Crystal record: V2Au2Al3Ga (Fmmm)

This crystal was built from TiAuAl2 (P4/mmm) by replacing 25% of the Al by Ga in an ordered pattern, then replacing Ti by V.

VASP relaxed the cell in r2SCAN, with PBE PAW potentials (Al, V_sv, Ga_d, Au), a 500 eV cutoff, Gaussian smearing of 0.1 eV. A copy was also relaxed with PBEsol (VASP) and the machine-learned potential PET-MAD-S 1.6.

Computing times, on virtual CPUs of a shared Intel Xeon server
Method | k-points | One run
r2SCAN (VASP) | 9×9×9 | not given
PBEsol (VASP) | 9×9×9 | not given
PET-MAD-S 1.6 | n/a | under 1 s on 1 CPU
PBEsol+DMFT (w2dynamics) | 8×8×8 | 6.3 min on 8 CPUs
One run is the wall time to compute the 8-atom cell from scratch, at fixed geometry with those k-points, plus any analysis of its bands, orbitals and charges, which differs between methods. DMFT's k-points and times are for primitive cells, which can have fewer atoms, and one run covers its bands and all the iterations of its loop.

The density of states is a broadened average over interpolated bands, and can be 20% or more from the value at the Fermi level itself.

data_V2Au2Al3Ga
_symmetry_space_group_name_H-M 'Fmmm'
_symmetry_Int_Tables_number 69
_cell_length_a 7.357
_cell_length_b 7.976
_cell_length_c 8.115
_cell_angle_alpha 90
_cell_angle_beta 90
_cell_angle_gamma 90
loop_
_atom_site_label
_atom_site_fract_x
_atom_site_fract_y
_atom_site_fract_z
Ga1 0 0 0
Al1 0 0 0.5
Al2 0 0.25 0.25
V1 0.25 0.25 0
Au1 0.25 0 0.25

At 0 K, PET-MAD-S 1.6 finds no imaginary vibration in a supercell of 64 atoms.

Property | r2SCAN | PBEsol | PET-MAD-S 1.6
Formation energy (eV/atom) | −0.308 | −0.304 | −0.300
Volume per atom (Å³) | 14.88 | 14.72 | 14.80
Bulk modulus (GPa) | n/a | n/a | 146
Density of states at E_F (states/eV per atom) | 0.44 | 0.63 | n/a

It has no band gap in r2SCAN, and the states at the Fermi level are mainly V d. Dynamical mean-field theory (PBEsol+DMFT in w2dynamics; U = 4.9 eV and J = 0.64 eV on V d) describes the paramagnet at 600 K. Such results depend on U and J. The paramagnet is a metal whose quasiparticles are damped, so its mass enhancement is rough. It has a mass enhancement of 2.2 and unscreened d moments of up to 1.1 μB.